Relaxed structures from a DFT study of interstitial Zn in Cu2O (Pn-3m)

They can include metastable forms and reference structures, such as a clean host or a free molecule. Learned potentials proposed many of the starting structures, and made any amorphous part.

A periodic cell (36 Cu, 18 O and 1 Zn atoms, charge +1, net moment 1 μB), relaxed in DD-RSH-CAM:
55
Lattice="0 -4.2466 -8.4931 -8.4931 0 4.2466 -4.2466 8.4931 0" pbc="T T T"
Cu -0.261 -4.011 -8.311
O -3.154 1.121 -7.554
Cu -4.203 2.164 -6.453
Cu -6.361 4.251 -6.376
Cu -4.286 -2.155 -6.288
Cu -2.225 0.101 -6.346
O -9.307 2.942 -5.569
O -5.268 3.177 -5.341
O -5.338 -1.105 -5.192
O -1.288 -0.85 -5.091
Cu -10.428 1.859 -4.486
Cu -8.182 4.006 -4.441
Cu -6.311 2.09 -4.263
Cu -8.491 0.009 -4.245
Cu -4.273 0.008 -4.194
Cu -2.168 2.149 -4.237
Cu -4.272 4.248 -4.198
Zn -10.577 4.268 -4.247
Cu -2.24 -2.097 -4.142
Cu -6.561 -1.834 -4.011
O -7.458 1.113 -3.18
O -3.187 1.067 -3.164
O -7.497 5.2 -3.193
O -7.671 -2.928 -2.925
Cu -8.571 2.174 -2.161
Cu -6.37 4.2 -2.154
Cu -6.388 0.071 -2.087
Cu -2.104 0.052 -2.093
Cu -4.239 2.124 -2.122
Cu -8.537 6.314 -2.147
Cu -4.184 6.431 -2.111
Cu -8.732 -1.894 -1.884
Cu -10.848 4.429 -1.854
O -5.311 -1.059 -1.092
O -9.673 3.217 -1.108
O -5.293 3.18 -1.081
O -5.216 7.545 -1.061
Cu -4.209 0.005 -0.052
Cu -8.458 4.161 -0.104
Cu -4.211 4.247 -0.056
Cu -6.238 6.357 -0.111
Cu -6.316 2.104 -0.008
Cu -2.168 2.161 0.018
Cu -10.608 6.373 -0.005
Cu -8.523 0.099 0.097
O -7.199 5.115 0.834
O -7.311 1.04 1.106
O -3.218 1.078 1.094
O -11.658 5.311 1.083
Cu -6.136 -0.176 1.846
Cu -8.25 6.155 1.878
Cu -10.584 4.186 2.086
Cu -6.263 4.162 2.091
Cu -8.409 2.085 2.16
O -9.519 3.146 3.183

A periodic cell (36 Cu, 18 O and 1 Zn atoms), relaxed in DD-RSH-CAM:
55
Lattice="0 -4.2466 -8.4931 -8.4931 0 4.2466 -4.2466 8.4931 0" pbc="T T T"
Cu -0.235 -4.018 -8.312
O -3.171 1.132 -7.568
Cu -4.212 2.177 -6.465
Cu -6.351 4.242 -6.387
Cu -4.293 -2.171 -6.272
Cu -2.26 0.142 -6.34
O -9.253 2.88 -5.632
O -5.276 3.17 -5.334
O -5.334 -1.08 -5.195
O -1.342 -0.793 -5.062
Cu -10.435 1.884 -4.512
Cu -8.095 3.945 -4.47
Cu -6.305 2.067 -4.263
Zn -10.465 4.4 -4.25
Cu -8.522 0.037 -4.234
Cu -4.262 0.003 -4.196
Cu -2.178 2.128 -4.225
Cu -4.281 4.245 -4.198
Cu -2.248 -2.075 -4.116
Cu -6.635 -1.71 -3.967
O -7.462 1.12 -3.171
O -7.464 5.188 -3.184
O -3.196 1.055 -3.147
O -7.743 -2.882 -2.876
Cu -8.592 2.178 -2.161
Cu -8.541 6.295 -2.156
Cu -2.098 0.031 -2.101
Cu -6.403 0.08 -2.063
Cu -4.238 2.11 -2.107
Cu -6.352 4.202 -2.132
Cu -4.167 6.425 -2.13
Cu -8.787 -1.846 -1.847
Cu -10.902 4.432 -1.814
O -5.309 -1.061 -1.101
O -9.69 3.197 -1.082
O -5.284 3.163 -1.069
O -5.2 7.537 -1.079
Cu -6.212 6.332 -0.156
Cu -8.447 4.127 -0.128
Cu -4.219 4.25 -0.052
Cu -4.204 -0.014 -0.046
Cu -6.324 2.111 0.008
Cu -2.165 2.152 0.038
Cu -10.601 6.361 -0.018
Cu -8.556 0.133 0.114
O -7.157 5.067 0.775
O -7.327 1.049 1.099
O -3.22 1.063 1.098
O -11.646 5.295 1.07
Cu -6.136 -0.225 1.799
Cu -8.21 6.098 1.823
Cu -6.239 4.143 2.059
Cu -10.572 4.185 2.089
Cu -8.407 2.087 2.183
O -9.527 3.145 3.206

A periodic cell (36 Cu and 18 O atoms), relaxed in DD-RSH-CAM:
54
Lattice="0 -4.2466 -8.4931 -8.4931 0 4.2466 -4.2466 8.4931 0" pbc="T T T"
O -3.181 1.078 -7.431
Cu -4.234 -2.113 -6.386
Cu -6.361 0.013 -6.373
Cu -2.122 0.009 -6.376
Cu -4.237 2.146 -6.371
Cu -6.36 4.266 -6.38
O -5.294 -1.055 -5.323
O -1.059 -1.058 -5.323
O -9.549 3.2 -5.308
O -5.295 3.213 -5.313
Cu -6.356 -2.115 -4.258
Cu -2.114 -2.117 -4.253
Cu -8.48 0.021 -4.266
Cu -4.237 0.012 -4.258
Cu -6.358 2.149 -4.256
Cu -10.611 2.139 -4.247
Cu -8.481 4.258 -4.248
Cu -4.231 4.275 -4.248
O -7.419 -3.174 -3.196
O -7.423 1.085 -3.2
O -3.178 1.077 -3.193
O -7.416 5.317 -3.184
Cu -8.484 -2.116 -2.135
Cu -4.241 -2.112 -2.135
Cu -6.364 0.017 -2.143
Cu -2.127 0.012 -2.126
Cu -8.485 2.142 -2.134
Cu -4.238 2.131 -2.124
Cu -10.605 4.26 -2.131
Cu -6.357 4.253 -2.123
Cu -4.242 6.391 -2.122
O -5.301 -1.042 -1.081
O -9.545 3.199 -1.068
O -5.299 3.19 -1.06
O -5.314 7.442 -1.064
Cu -8.488 0.002 -0.013
Cu -4.237 0.017 -0.016
Cu -10.608 2.138 -0.006
Cu -6.361 2.125 -0.004
Cu -2.104 2.14 -0.018
Cu -8.486 4.262 -0.002
Cu -4.24 4.256 0.003
Cu -10.606 6.398 -0.009
Cu -6.371 6.381 0.001
O -3.168 1.08 1.043
O -7.425 1.062 1.051
O -11.661 5.342 1.064
O -7.428 5.323 1.067
Cu -6.361 0.009 2.118
Cu -8.48 2.132 2.108
Cu -10.6 4.271 2.114
Cu -8.488 6.388 2.124
O -9.537 3.2 3.164
Cu -8.49 0.009 4.241

A periodic cell (36 Cu, 18 O and 1 Zn atoms, charge +1, net moment 1 μB), relaxed in DD-RSH-CAM:
55
Lattice="0 -4.2466 -8.4931 -8.4931 0 4.2466 -4.2466 8.4931 0" pbc="T T T"
Cu -4.451 4.06 -8.225
O -3.146 1.093 -7.381
Cu -4.172 -2.109 -6.386
Cu -2.06 0.015 -6.379
Cu -6.363 -0.051 -6.262
Cu -4.238 2.099 -6.308
Cu -6.386 4.244 -6.338
O -5.272 -1.146 -5.278
O -0.976 -1.004 -5.308
O -5.309 3.187 -5.292
O -9.592 3.284 -5.322
Cu -2.079 -2.058 -4.25
Cu -8.494 -0.012 -4.255
Cu -2.097 2.054 -4.257
Cu -8.488 4.3 -4.266
Cu -6.404 -2.195 -4.245
Cu -4.232 -0.061 -4.225
Cu -6.362 2.116 -4.249
Cu -10.628 2.186 -4.242
Cu -4.236 4.249 -4.239
O -7.512 -3.25 -3.193
O -7.417 1.048 -3.205
O -3.123 0.955 -3.171
O -7.452 5.386 -3.212
Cu -6.342 -0.009 -2.157
Cu -8.49 2.139 -2.192
Cu -4.134 2.136 -2.215
Cu -6.368 4.284 -2.228
Cu -8.49 -2.128 -2.126
Cu -10.672 4.224 -2.123
Cu -8.553 6.35 -2.107
Cu -2.377 -0.21 -1.939
Cu -4.409 6.075 -1.939
O -5.115 3.349 -1.257
O -9.585 3.146 -1.123
O -5.34 -1.069 -1.033
O -5.51 7.189 -0.844
Cu -8.281 0.184 -0.283
Cu -6.157 2.3 -0.212
Cu -4.238 -0.006 -0.005
Cu -2.074 2.104 -0.038
Cu -8.606 4.22 -0.008
Cu -4.128 4.26 0.005
Cu -10.66 6.381 0.04
Cu -6.579 6.176 0.214
O -7.229 1.291 0.851
O -3.144 1.058 1.033
O -11.711 5.312 1.107
O -7.619 5.123 1.258
Cu -6.066 0.214 1.929
Cu -8.333 2.413 1.939
Zn -8.459 -0.012 2.119
Cu -10.614 4.245 2.123
Cu -8.591 6.343 2.216
O -9.522 3.177 3.143

A periodic cell (36 Cu, 18 O and 1 Zn atoms, charge +1, atomic moments summing to 0.9 μB), relaxed in r2SCAN:
55
Lattice="0 -4.2466 -8.4931 -8.4931 0 4.2466 -4.2466 8.4931 0" pbc="T T T"
Cu -4.478 4.009 -8.201
O -3.136 1.064 -7.319
Cu -4.134 -2.1 -6.385
Cu -6.338 -0.049 -6.258
Cu -2.038 -0.013 -6.315
Cu -4.239 2.101 -6.267
Cu -6.365 4.247 -6.311
O -5.221 -1.119 -5.265
O -9.695 3.287 -5.325
O -0.953 -1.035 -5.234
O -5.29 3.212 -5.244
Cu -6.392 -2.168 -4.278
Cu -8.519 -0.071 -4.279
Cu -8.566 4.285 -4.27
Cu -2.089 -2.087 -4.214
Cu -4.146 -0.044 -4.224
Cu -6.367 2.12 -4.246
Cu -10.694 2.174 -4.227
Cu -4.208 4.301 -4.218
O -7.539 -3.216 -3.264
O -7.444 1.024 -3.249
O -3.015 0.956 -3.174
O -7.499 5.359 -3.22
Cu -4.05 2.156 -2.254
Cu -6.373 -0.015 -2.182
Cu -8.489 2.143 -2.229
Cu -10.698 4.256 -2.187
Cu -6.389 4.281 -2.228
Cu -8.493 -2.126 -2.126
Cu -8.59 6.34 -2.104
Cu -2.371 -0.256 -1.922
Cu -4.445 6.091 -1.9
O -5.034 3.407 -1.336
O -9.593 3.185 -1.186
O -5.361 -1.045 -1.04
O -5.587 7.119 -0.775
Cu -8.27 0.238 -0.288
Cu -6.067 2.359 -0.28
Cu -2.065 2.05 -0.065
Cu -4.243 -0.004 -0.005
Cu -10.521 2.07 -0.032
Cu -8.595 4.212 -0.037
Cu -4.124 4.268 0.031
Cu -10.678 6.435 0.062
Cu -6.664 6.116 0.279
O -7.148 1.363 0.778
O -3.129 1.031 1.039
O -11.706 5.372 1.154
O -7.692 5.066 1.338
Cu -6.08 0.256 1.91
Cu -8.292 2.39 1.898
Zn -8.461 -0.013 2.131
Cu -10.61 4.244 2.121
Cu -8.67 6.325 2.251
O -9.521 3.108 3.091
